Relaxed structures: Be2SnSiP4

In Be2SnSiP4, every Be atom was replaced by Mn, Fe, Cu or Ge. Each began in the structure of Be2SnSiP4, and the atoms and the lattice relaxed within its symmetry.

Be2SnSiP4 (I-4), relaxed in PBEsol (VASP):
{"group": "I-4", "cell": {"a": 5.234, "c": 10.491}, "sites": [["Be", "2a", 0, 0, 0], ["Be", "2d", 0, 0.5, 0.75], ["P", "8g", 0.2154, 0.2281, 0.8671], ["Si", "2c", 0, 0.5, 0.25], ["Sn", "2b", 0, 0, 0.5]]}

Ge2SnSiP4 (I-4), unstable to distortion according to a learned potential, relaxed in PBEsol (VASP) (doubtful: it relaxed to a cell whose proportions differ from the given one's by over 8%):
{"group": "I-4", "cell": {"a": 6.33, "c": 7.932}, "sites": [["Ge", "2a", 0, 0, 0], ["Ge", "2d", 0, 0.5, 0.75], ["P", "8g", 0.2133, 0.7583, 0.1455], ["Si", "2c", 0, 0.5, 0.25], ["Sn", "2b", 0, 0, 0.5]]}
